Relaxed structures: VMo2

Films of VMo2 with (010) faces were cut to different thicknesses. Each has the bulk's composition, and bare surfaces. Indices refer to the conventional cell of the ordered crystal (Cmcm). On the cubic axes of the simpler crystal in which V and Mo aren't told apart, (010) is of the type {110}. The in-plane lattice was held at the bulk's, and all atoms relaxed.

VMo2 (Cmcm), relaxed in vdW-DF2 (VASP):
{"group": "Cmcm", "cell": {"a": 3.167, "b": 13.406, "c": 4.48}, "sites": [["Mo", "4c", 0, 0.2498, 0.75], ["Mo", "4c", 0, 0.4184, 0.25], ["V", "4c", 0, 0.0816, 0.25]]}

VMo2 (Cmcm), relaxed in r2SCAN+D3(BJ) (our DFT code):
{"group": "Cmcm", "cell": {"a": 3.077, "b": 13.039, "c": 4.353}, "sites": [["Mo", "4c", 0, 0.2495, 0.75], ["Mo", "4c", 0, 0.4181, 0.25], ["V", "4c", 0, 0.0815, 0.25]]}

The (010) surface of VMo2 (Cmcm), 6.5 Å film, relaxed in r2SCAN (our DFT code):
6
Lattice="4.373 0 0 0 3.0922 0 0 0 17.3827" pbc="T T F"
Mo 1.093 1.546 6.512
V 3.28 0 6.595
Mo 1.093 0 8.67
Mo 3.28 1.546 8.713
V 1.093 1.546 10.787
Mo 3.28 0 10.871

The (010) surface of VMo2 (Cmcm), 6.5 Å film, relaxed in PBEsol (our DFT code):
6
Lattice="4.3455 0 0 0 3.0718 0 0 0 17.3827" pbc="T T F"
Mo 1.086 1.536 6.531
V 3.259 0 6.612
Mo 1.086 0 8.671
Mo 3.259 1.536 8.712
V 1.086 1.536 10.771
Mo 3.259 0 10.852

The (010) surface of VMo2 (Cmcm), 6.5 Å film, relaxed in vdW-DF2 (VASP):
6
Lattice="4.4797 0 0 0 3.1666 0 0 0 17.3827" pbc="T T F"
V 3.36 0 6.548
Mo 1.12 1.583 6.456
Mo 1.12 0 8.673
Mo 3.36 1.583 8.71
V 1.12 1.583 10.835
Mo 3.36 0 10.927

The (010) surface of VMo2 (Cmcm), 6.5 Å film, relaxed in r2SCAN+D3(BJ) (our DFT code):
6
Lattice="4.3524 0 0 0 3.0774 0 0 0 17.3827" pbc="T T F"
Mo 1.088 1.539 6.506
V 3.264 0 6.591
Mo 1.088 0 8.672
Mo 3.264 1.539 8.711
V 1.088 1.539 10.792
Mo 3.264 0 10.877

The (010) surface of VMo2 (Cmcm), 13.0 Å film, relaxed in vdW-DF2 (VASP):
12
Lattice="4.4797 0 0 0 3.1666 0 0 0 23.8872" pbc="T T F"
V 3.36 0 6.445
Mo 1.12 1.583 6.379
Mo 1.12 0 8.581
Mo 3.36 1.583 8.59
Mo 3.36 0 10.852
V 1.12 1.583 10.856
Mo 1.12 0 13.035
V 3.36 1.583 13.031
Mo 3.36 0 15.306
Mo 1.12 1.583 15.297
V 1.12 0 17.442
Mo 3.36 1.583 17.508

The (010) surface of VMo2 (Cmcm), 13.0 Å film, relaxed in r2SCAN+D3(BJ) (our DFT code):
12
Lattice="4.3524 0 0 0 3.0774 0 0 0 23.8872" pbc="T T F"
Mo 1.088 1.539 6.52
V 3.264 0 6.583
Mo 1.088 0 8.669
Mo 3.264 1.539 8.684
Mo 3.264 0 10.877
V 1.088 1.539 10.887
Mo 1.088 0 13.011
V 3.264 1.539 13.001
Mo 3.264 0 15.219
Mo 1.088 1.539 15.204
V 1.088 0 17.304
Mo 3.264 1.539 17.368

The (010) surface of VMo2 (Cmcm), 19.5 Å film, relaxed in r2SCAN (our DFT code):
18
Lattice="4.373 0 0 0 3.0922 0 0 0 30.3917" pbc="T T F"
V 3.28 0 6.544
Mo 1.093 1.546 6.485
Mo 1.093 0 8.63
Mo 3.28 1.546 8.647
Mo 3.28 0 10.844
V 1.093 1.546 10.852
Mo 1.093 0 12.994
V 3.28 1.546 12.983
Mo 3.28 0 15.203
Mo 1.093 1.546 15.188
V 1.093 0 17.409
Mo 3.28 1.546 17.398
V 3.28 0 19.539
Mo 1.093 1.546 19.548
Mo 1.093 0 21.744
Mo 3.28 1.546 21.761
V 1.093 1.546 23.847
Mo 3.28 0 23.907

The (010) surface of VMo2 (Cmcm), 19.5 Å film, relaxed in PBEsol (our DFT code):
18
Lattice="4.3455 0 0 0 3.0718 0 0 0 30.3917" pbc="T T F"
Mo 1.086 1.536 6.549
V 3.259 0 6.609
Mo 1.086 0 8.681
Mo 3.259 1.536 8.693
Mo 3.259 0 10.876
V 1.086 1.536 10.882
Mo 1.086 0 13.009
V 3.259 1.536 13
Mo 3.259 0 15.201
Mo 1.086 1.536 15.191
V 1.086 0 17.391
Mo 3.259 1.536 17.383
V 3.259 0 19.509
Mo 1.086 1.536 19.515
Mo 1.086 0 21.699
Mo 3.259 1.536 21.711
Mo 3.259 0 23.842
V 1.086 1.536 23.783

The (010) surface of VMo2 (Cmcm), 19.5 Å film, relaxed in vdW-DF2 (VASP):
18
Lattice="4.4797 0 0 0 3.1666 0 0 0 30.3917" pbc="T T F"
V 3.36 0 6.342
Mo 1.12 1.583 6.275
Mo 1.12 0 8.481
Mo 3.36 1.583 8.489
Mo 3.36 0 10.748
V 1.12 1.583 10.749
Mo 1.12 0 12.937
V 3.36 1.583 12.932
Mo 3.36 0 15.197
Mo 1.12 1.583 15.194
V 1.12 0 17.46
Mo 3.36 1.583 17.455
V 3.36 0 19.643
Mo 1.12 1.583 19.644
Mo 1.12 0 21.903
Mo 3.36 1.583 21.911
V 1.12 1.583 24.049
Mo 3.36 0 24.116

The (010) surface of VMo2 (Cmcm), 19.5 Å film, relaxed in r2SCAN+D3(BJ) (our DFT code):
18
Lattice="4.3524 0 0 0 3.0774 0 0 0 30.3917" pbc="T T F"
Mo 1.088 1.539 6.507
V 3.264 0 6.57
Mo 1.088 0 8.659
Mo 3.264 1.539 8.674
Mo 3.264 0 10.865
V 1.088 1.539 10.872
Mo 1.088 0 13.003
V 3.264 1.539 12.994
Mo 3.264 0 15.202
Mo 1.088 1.539 15.19
V 1.088 0 17.398
Mo 3.264 1.539 17.389
V 3.264 0 19.52
Mo 1.088 1.539 19.527
Mo 1.088 0 21.718
Mo 3.264 1.539 21.733
V 1.088 1.539 23.822
Mo 3.264 0 23.885
